Nb4PbGaC2 (P-6m2)

This crystal was built from Nb4InGaC2 (P-6m2) by replacing In by Pb.

How was it computed?
VASP relaxed the cell in r2SCAN, with PBE PAW potentials (C, Ga_d, Nb_sv, Pb_d), a 520 eV cutoff, Gaussian smearing of 0.1 eV. A copy was also relaxed with PBEsol (GPAW), the machine-learned potential PET-MAD-S 1.6 and LDA (VASP).

Computing times, on virtual CPUs of a shared AMD EPYC server
Method | k-points | One run
r2SCAN (VASP) | 15×15×3 | not given
PBEsol (GPAW) | 15×15×3 | 3.2 min on 2 CPUs
LDA (VASP) | 15×15×3 | not given
v2-sregTM (VASP) | 15×15×3 | not given
TPSS (VASP) | 15×15×3 | not given
PET-MAD-S 1.6 | n/a | under 1 s on 1 CPU
One run is the wall time to compute the 8-atom cell from scratch, at fixed geometry with those k-points, plus any analysis of its bands, orbitals and charges, which differs between methods.

The formation energy's elemental references include diamond-cubic C. Optical values are for the mean permittivity over polarisations, from direct transitions, broadened by 0.1 eV or more, and lack excitons, local fields and phonons. They have a k-mesh of their own (22×22×4), which can leave them a few per cent off. Free electrons have Gaussian fillings of 0.2 eV here, and an assumed damping of 0.1 eV. In tests on known metals, the reflectance of orange or red light was typically 5 points off, but up to 30 in coloured ones such as copper and gold. In tests on known crystals, the index and extinction at 193 nm were typically 0.1 off, and at times 0.6.

Where are the atoms?
The crystal is hexagonal (P-6m2). Its primitive cell in fractional coordinates:
a, b, c = 3.22, 3.22, 13.781 Å; α, β, γ = 90°, 90°, 120°
C 0.6667 0.3333 0.261
C 0.6667 0.3333 0.739
Ga 0.3333 0.6667 0.5
Nb 0 0 0.3462
Nb 0 0 0.6538
Nb 0.3333 0.6667 0.1767
Nb 0.3333 0.6667 0.8233
Pb 0 0 0

What is known of its stability?
At 0 K, PET-MAD-S 1.6 finds no imaginary vibration in a supercell of 32 atoms.

What does the calculation predict?
Formation energy (eV/atom): r2SCAN gives −0.496, PBEsol gives −0.495, PET-MAD-S 1.6 gives −0.495, LDA gives −0.437
Volume per atom (Å³): r2SCAN gives 15.47, PBEsol gives 15.09, PET-MAD-S 1.6 gives 15.54, LDA gives 15.03
Reflectance at 589 nm (%): r2SCAN gives 50.4, PBEsol gives 48.7, LDA gives 49.8
Refractive index at 589 nm: r2SCAN gives 3.58, PBEsol gives 3.44, LDA gives 3.54
Extinction coefficient at 193 nm: r2SCAN gives 2.63, PBEsol gives 2.45, LDA gives 2.60
Bulk modulus (GPa): PET-MAD-S 1.6 gives 151

It has no band gap in r2SCAN, and the states at the Fermi level are mainly Nb d.